Crystal record: AsGaS2Te (Imm2)

AsGaS2Te was modelled from SbGaS2Te (Imm2; itself made from Ga2S2Te by substitution) by replacing Sb by As.

VASP relaxed the cell in r2SCAN, with PBE PAW potentials (S, Ga_d, As, Te), a 450 eV cutoff, Gaussian smearing of 0.02 eV. A copy was also relaxed with PBEsol (GPAW).

Computing times, on virtual CPUs of a shared server
Method | k-points | One run
r2SCAN (VASP) | 4×4×4 | not given
r2SCAN (GPAW) | 4×4×4 | 3.9 min on 2 CPUs
PBEsol (GPAW) | 4×4×4 | 1.9 min on 2 CPUs
One run is the wall time to compute the 10-atom cell from scratch, at fixed geometry with those k-points, plus any analysis of its bands, orbitals and charges, which differs between methods.

A machine-learned potential finds that this structure, once disturbed, distorts and gains at least 99 meV per atom. The formation energy's elemental references include the S8 molecule.

Property | Method and value
Formation energy (eV/atom) | r2SCAN gives −0.181, PBEsol gives −0.135
Volume per atom (Å³) | r2SCAN gives 27.67, PBEsol gives 26.34

It has no band gap in r2SCAN. The machine-learned potential SevenNet-l3i5 has no result, as it relaxes the parent to another structure.

The crystal is orthorhombic (Imm2). Its primitive cell in fractional coordinates:
a, b, c = 7.194, 7.194, 7.194 Å; α, β, γ = 110.74°, 119.88°, 98.5°
S 0.3802 0.6613 0.2812
S 0.8792 0.1538 0.7254
S 0.4284 0.1538 0.2746
S 0.3802 0.099 0.7188
Ga 0.6288 0.9121 0.7167
Ga 0.1954 0.9121 0.2833
As 0.1415 0.3519 0.2104
As 0.1415 0.9311 0.7896
Te 0.0113 0.5113 0.5
Te 0.7468 0.7468 0

Ga has 3 S at 2.27 to 2.39 and 1 Te at 2.57 Å.